Relaxed structures: Cs2SrV4O12

A uniaxial stress strained Cs2SrV4O12 along [001]. Positive strain is tensile. The atoms and the rest of the lattice relaxed, so that the only stress is the imposed one.

Cs2SrV4O12 (P4/mmm), relaxed in r2SCAN (VASP):
{"group": "P4/mmm", "cell": {"a": 7.928, "c": 5.629}, "sites": [["Cs", "2e", 0, 0.5, 0.5], ["O", "4l", 0, 0.2627, 0], ["O", "8r", 0.3064, 0.3064, 0.2409], ["Sr", "1d", 0.5, 0.5, 0.5], ["V", "4j", 0.2228, 0.2228, 0]]}

Cs2SrV4O12 (P4/mmm), -3% uniaxial strain along [001], relaxed in r2SCAN (VASP):
{"group": "P4/mmm", "cell": {"a": 7.992, "c": 5.46}, "sites": [["Cs", "2e", 0, 0.5, 0.5], ["O", "4l", 0, 0.2616, 0], ["O", "8r", 0.3054, 0.3054, 0.2457], ["Sr", "1d", 0.5, 0.5, 0.5], ["V", "4j", 0.2211, 0.2211, 0]]}

Cs2SrV4O12 (P4/mmm), -3% uniaxial strain along [001], relaxed in PBEsol (VASP):
{"group": "P4/mmm", "cell": {"a": 7.964, "c": 5.413}, "sites": [["Cs", "2e", 0, 0.5, 0.5], ["O", "4l", 0, 0.2629, 0], ["O", "8r", 0.306, 0.306, 0.2474], ["Sr", "1d", 0.5, 0.5, 0.5], ["V", "4j", 0.2212, 0.2212, 0]]}

Cs2SrV4O12 (P4/mmm), -1.5% uniaxial strain along [001], relaxed in r2SCAN (VASP):
{"group": "P4/mmm", "cell": {"a": 7.959, "c": 5.544}, "sites": [["Cs", "2e", 0, 0.5, 0.5], ["O", "4l", 0, 0.2622, 0], ["O", "8r", 0.3059, 0.3059, 0.2434], ["Sr", "1d", 0.5, 0.5, 0.5], ["V", "4j", 0.222, 0.222, 0]]}

Cs2SrV4O12 (P4/mmm), -1.5% uniaxial strain along [001], relaxed in PBEsol (VASP):
{"group": "P4/mmm", "cell": {"a": 7.932, "c": 5.497}, "sites": [["Cs", "2e", 0, 0.5, 0.5], ["O", "4l", 0, 0.2633, 0], ["O", "8r", 0.3065, 0.3065, 0.245], ["Sr", "1d", 0.5, 0.5, 0.5], ["V", "4j", 0.2221, 0.2221, 0]]}

Cs2SrV4O12 (P4/mmm), +1.5% uniaxial strain along [001], relaxed in r2SCAN (VASP):
{"group": "P4/mmm", "cell": {"a": 7.899, "c": 5.713}, "sites": [["Cs", "2e", 0, 0.5, 0.5], ["O", "4l", 0, 0.2631, 0], ["O", "8r", 0.3069, 0.3069, 0.2385], ["Sr", "1d", 0.5, 0.5, 0.5], ["V", "4j", 0.2236, 0.2236, 0]]}

Cs2SrV4O12 (P4/mmm), +1.5% uniaxial strain along [001], relaxed in PBEsol (VASP):
{"group": "P4/mmm", "cell": {"a": 7.872, "c": 5.664}, "sites": [["Cs", "2e", 0, 0.5, 0.5], ["O", "4l", 0, 0.2642, 0], ["O", "8r", 0.3076, 0.3076, 0.2402], ["Sr", "1d", 0.5, 0.5, 0.5], ["V", "4j", 0.2237, 0.2237, 0]]}

Cs2SrV4O12 (P4/mmm), +3% uniaxial strain along [001], relaxed in r2SCAN (VASP):
{"group": "P4/mmm", "cell": {"a": 7.872, "c": 5.797}, "sites": [["Cs", "2e", 0, 0.5, 0.5], ["O", "4l", 0, 0.2635, 0], ["O", "8r", 0.3074, 0.3074, 0.2361], ["Sr", "1d", 0.5, 0.5, 0.5], ["V", "4j", 0.2243, 0.2243, 0]]}

Cs2SrV4O12 (P4/mmm), +3% uniaxial strain along [001], relaxed in PBEsol (VASP):
{"group": "P4/mmm", "cell": {"a": 7.844, "c": 5.748}, "sites": [["Cs", "2e", 0, 0.5, 0.5], ["O", "4l", 0, 0.2645, 0], ["O", "8r", 0.3081, 0.3081, 0.2379], ["Sr", "1d", 0.5, 0.5, 0.5], ["V", "4j", 0.2245, 0.2245, 0]]}

Cs2SrV4O12 (P4/mmm), +3% uniaxial strain along [001], other dimensions held, relaxed in r2SCAN (VASP):
{"group": "P4/mmm", "cell": {"a": 7.929, "c": 5.797}, "sites": [["Cs", "2e", 0, 0.5, 0.5], ["O", "4l", 0, 0.2619, 0], ["O", "8r", 0.3063, 0.3063, 0.2356], ["Sr", "1d", 0.5, 0.5, 0.5], ["V", "4j", 0.2233, 0.2233, 0]]}

Cs2SrV4O12 (P4/mmm), +3% uniaxial strain along [001], other dimensions held, relaxed in PBEsol (VASP):
{"group": "P4/mmm", "cell": {"a": 7.901, "c": 5.748}, "sites": [["Cs", "2e", 0, 0.5, 0.5], ["O", "4l", 0, 0.2628, 0], ["O", "8r", 0.307, 0.307, 0.2373], ["Sr", "1d", 0.5, 0.5, 0.5], ["V", "4j", 0.2234, 0.2234, 0]]}
